Relaxed structures: Cd2AsPSe6

Sheets with different numbers of (0001) layers were taken from layered Cd2AsPSe6, stacked as in the bulk. Each sheet stands free in vacuum, and its atoms and in-plane lattice relaxed.

Cd2AsPSe6 (R3), relaxed in rVV10:
{"group": "R3", "cell": {"a": 6.688, "c": 20.174}, "sites": [["As", "3a", 0, 0, 0.559], ["Cd", "3a", 0, 0, 0.1788], ["Cd", "3a", 0, 0, 0.8216], ["P", "3a", 0, 0, 0.4387], ["Se", "9b", 0.0009, 0.6431, 0.7428], ["Se", "9b", 0.0279, 0.3543, 0.5911]]}

A sheet of Cd2AsPSe6 (R3), 1 layer, relaxed in rVV10:
10
Lattice="6.6667 0 0 -3.3333 5.7735 0 0 0 16.6637" pbc="T T F"
Se 2.152 0.127 6.497
Se 5.481 1.801 6.497
Se 2.367 3.846 6.497
P 3.333 1.924 7.09
Cd 0 3.849 8.126
Cd 0 0 8.529
As 3.333 1.924 9.522
Se 1.061 2.063 10.166
Se -2.077 3.823 10.166
Se 1.016 5.661 10.166

A sheet of Cd2AsPSe6 (R3), 2 layers, relaxed in rVV10:
20
Lattice="6.6765 0 0 -3.3382 5.782 0 0 0 23.3884" pbc="T T F"
Se 2.139 0.137 6.491
Se 5.489 1.784 6.491
Se 2.387 3.862 6.491
P 3.338 1.927 7.072
Cd 0 3.855 8.089
Cd 0 0 8.559
As 3.338 1.927 9.501
Se 1.067 2.086 10.158
Se -2.065 3.815 10.158
Se 0.998 5.663 10.158
Se -0.968 1.924 13.229
Se 2.156 3.982 13.229
Se -1.188 5.658 13.229
P 0 0 13.83
Cd 3.338 1.927 14.851
Cd 0 3.855 15.266
As 0 0 16.262
Se 4.4 0.142 16.897
Se 1.261 1.901 16.897
Se 4.354 3.74 16.897

A sheet of Cd2AsPSe6 (R3), 4 layers, relaxed in rVV10:
40
Lattice="6.6832 0 0 -3.3416 5.7878 0 0 0 36.8379" pbc="T T F"
Se 2.144 0.136 6.501
Se 5.493 1.788 6.501
Se 2.388 3.863 6.501
P 3.342 1.929 7.08
Cd 0 3.859 8.103
Cd 0 0 8.564
As 3.342 1.929 9.508
Se 1.07 2.084 10.165
Se -2.071 3.819 10.165
Se 1.002 5.672 10.165
Se -0.954 1.936 13.226
Se 2.142 3.994 13.226
Se -1.188 5.646 13.226
P 0 0 13.814
Cd 3.342 1.929 14.818
Cd 0 3.859 15.296
As 0 0 16.242
Se 4.409 0.16 16.891
Se 1.276 1.89 16.891
Se 4.34 3.738 16.891
Se 2.388 0.006 19.948
Se 5.483 2.065 19.948
Se 2.153 3.716 19.948
P 0 3.859 20.536
Cd 0 0 21.537
Cd 3.342 1.929 22.019
As 0 3.859 22.964
Se 0.997 1.807 23.612
Se -2.275 4.021 23.612
Se 1.278 5.748 23.612
Se 2.161 0.127 26.672
Se 5.493 1.808 26.672
Se 2.371 3.853 26.672
P 3.342 1.929 27.271
Cd 0 3.859 28.295
Cd 0 0 28.703
As 3.342 1.929 29.702
Se 1.064 2.069 30.336
Se -2.082 3.832 30.336
Se 1.018 5.675 30.336
